Computed properties of HfNbRuZn (I4/mmm)

HfNbRuZn was modelled from Hf2RuZn (P4/mmm) by replacing 50% of the Hf by Nb in an ordered pattern.

How was it computed?
We optimised the atoms and lattice with plane-wave r2SCAN in our DFT code, keeping the symmetry. For comparison we relaxed it with the hybrid HSE06 (our DFT code), PBEsol (our DFT code) and the machine-learned potential PET-OMAD-S.

Computing times, on virtual CPUs of a shared AMD EPYC server
Method | k-points | One run
r2SCAN (our DFT code) | 8×8×8 | 77 s on 1 CPU
r2SCAN (GPAW) | 8×8×8 | not given
PBEsol (our DFT code) | 8×8×8 | 45 s on 1 CPU
OFR2 (VASP) | 8×8×8 | not given
r2SCAN+SOC (our DFT code) | 8×8×8 | 71 s on 2 CPUs
HSE06 (our DFT code) | 7×7×7 | 43 s on 8 CPUs
PET-OMAD-S | n/a | under 1 s on 1 CPU
PBEsol+DMFT (w2dynamics) | 8×8×8 | not given
One run is the wall time to compute the 8-atom cell from scratch, at fixed geometry with those k-points, plus any analysis of its bands, orbitals and charges, which differs between methods. DMFT's k-points and times are for primitive cells, which can have fewer atoms, and one run covers its bands and all the iterations of its loop.

HSE06 tends to make a metal's bands too wide and its moments too large, so a GGA is often nearer to measurement. The density of states is a broadened average over interpolated bands, and can be 20% or more from the value at the Fermi level itself.

What does the calculation predict?
Property | r2SCAN | HSE06 | PBEsol | PET-OMAD-S
Formation energy (eV/atom) | −0.272 | −0.297 | −0.228 | −0.227
Volume per atom (Å³) | 16.61 | 16.61 | 16.31 | 16.26
Bulk modulus (GPa) | n/a | 169 | 172 | 161
Density of states within 0.4 eV of E_F (states/eV per atom) | 0.73 | 0.49 | 0.78 | n/a
Shear modulus (GPa) | n/a | 55 | 50 | 48
Debye temperature from elasticity (K) | n/a | 294 | 279 | 274

It has no band gap in r2SCAN, and the states at the Fermi level are mainly Nb d and Ru d. It has none in HSE06 either. Dynamical mean-field theory (PBEsol+DMFT in w2dynamics; U = 3 eV and J = 0.48 eV on Nb d; U = 4.7 eV and J = 0.62 eV on Ru d) describes the paramagnet at 600 K. Such results depend on U and J. The paramagnet is a Fermi liquid. It has a mass enhancement of 1.1 and no large unscreened d moment.

What is known of its stability?
At 0 K, r2SCAN finds no imaginary vibration at the zone centre, though PET-OMAD-S finds a vibration that is very soft or unstable. Its r2SCAN energy of mixing from Hf2RuZn and Nb2RuZn in the P4/mmm structure is +51 meV/atom.

Where are the atoms?
The crystal is tetragonal (I4/mmm). Its primitive cell in POSCAR format:
HfNbRuZn
1.0
-3.143 3.143 0
-3.143 -3.143 0
3.143 0 6.726
Zn Ru Nb Hf
2 2 2 2
Direct
0.25 0.75 0.5
0.75 0.25 0.5
0 0.5 0
0.5 0 0
0.1206 0.1206 0.2413
0.3794 0.3794 0.7587
0.6201 0.6201 0.2402
0.8799 0.8799 0.7598